Relaxed structures: AgAlTe2

In AgAlTe2, a fraction x of the Te atoms was replaced by Se. Every composition used one cell of 8 atoms with 4 of these sites, and the atoms and the lattice relaxed.

AgAlTe2 (Pmn21), relaxed in MS1 (VASP):
{"group": "Pmn2_1", "cell": {"a": 4.424, "b": 8.836, "c": 6.268}, "sites": [["Ag", "2a", 0, 0.1325, 0.9989], ["Al", "2a", 0, 0.6292, 0.9582], ["Te", "2a", 0, 0.3788, 0.7158], ["Te", "2a", 0, 0.8751, 0.7493]]}

AgAlTeSe (Pm), relaxed in r2SCAN (our DFT code):
{"group": "Pm", "cell": {"a": 6.043, "b": 4.261, "c": 8.679, "beta": 90.79}, "sites": [["Ag", "1a", 0.0199, 0, 0.8631], ["Ag", "1b", 0.4739, 0.5, 0.1419], ["Al", "1a", 0.9698, 0, 0.3717], ["Al", "1b", 0.4396, 0.5, 0.6283], ["Se", "1b", 0.2032, 0.5, 0.3945], ["Se", "1b", 0.2675, 0.5, 0.8621], ["Te", "1a", 0.7106, 0, 0.6166], ["Te", "1a", 0.7598, 0, 0.1218]]}

AgAlTeSe (Pm), relaxed in PBEsol (our DFT code):
{"group": "Pm", "cell": {"a": 5.979, "b": 4.254, "c": 8.526, "beta": 90.44}, "sites": [["Ag", "1a", 0.0239, 0, 0.8571], ["Ag", "1b", 0.4797, 0.5, 0.1465], ["Al", "1a", 0.971, 0, 0.3689], ["Al", "1b", 0.4369, 0.5, 0.6309], ["Se", "1b", 0.2051, 0.5, 0.3907], ["Se", "1b", 0.2621, 0.5, 0.8715], ["Te", "1a", 0.7103, 0, 0.6189], ["Te", "1a", 0.7555, 0, 0.1155]]}

AgAlTeSe (Pm), relaxed in MS1 (VASP):
{"group": "Pm", "cell": {"a": 6.042, "b": 4.279, "c": 8.63, "beta": 90.45}, "sites": [["Ag", "1a", 0.0135, 0, 0.8638], ["Ag", "1b", 0.4888, 0.5, 0.1333], ["Al", "1a", 0.9718, 0, 0.3741], ["Al", "1b", 0.4383, 0.5, 0.6285], ["Se", "1b", 0.2049, 0.5, 0.3926], ["Se", "1b", 0.2588, 0.5, 0.8638], ["Te", "1a", 0.7103, 0, 0.6213], ["Te", "1a", 0.7579, 0, 0.1225]]}

Ag2Al2TeSe3 (Pm), relaxed in PBEsol (our DFT code):
{"group": "Pm", "cell": {"a": 5.937, "b": 4.187, "c": 8.303, "beta": 90.55}, "sites": [["Ag", "1a", 0.9907, 0, 0.8553], ["Ag", "1b", 0.4866, 0.5, 0.1318], ["Al", "1a", 0.0707, 0, 0.3701], ["Al", "1b", 0.5384, 0.5, 0.6421], ["Se", "1a", 0.2388, 0, 0.1212], ["Se", "1a", 0.2971, 0, 0.6199], ["Se", "1b", 0.7418, 0.5, 0.878], ["Te", "1b", 0.7916, 0.5, 0.3815]]}

Ag2Al2TeSe3 (Pm), relaxed in MS1 (VASP):
{"group": "Pm", "cell": {"a": 6.014, "b": 4.213, "c": 8.408, "beta": 90.53}, "sites": [["Ag", "1a", 0.986, 0, 0.8709], ["Ag", "1b", 0.4941, 0.5, 0.1305], ["Al", "1a", 0.0691, 0, 0.3715], ["Al", "1b", 0.5364, 0.5, 0.6355], ["Se", "1a", 0.2424, 0, 0.1281], ["Se", "1a", 0.2987, 0, 0.6156], ["Se", "1b", 0.7359, 0.5, 0.8691], ["Te", "1b", 0.7929, 0.5, 0.379]]}

AgAlSe2 (Pmn21), relaxed in MS1 (VASP):
{"group": "Pmn2_1", "cell": {"a": 4.081, "b": 8.346, "c": 5.873}, "sites": [["Ag", "2a", 0, 0.1404, 0.9967], ["Al", "2a", 0, 0.6279, 0.955], ["Se", "2a", 0, 0.3924, 0.7028], ["Se", "2a", 0, 0.8681, 0.7677]]}
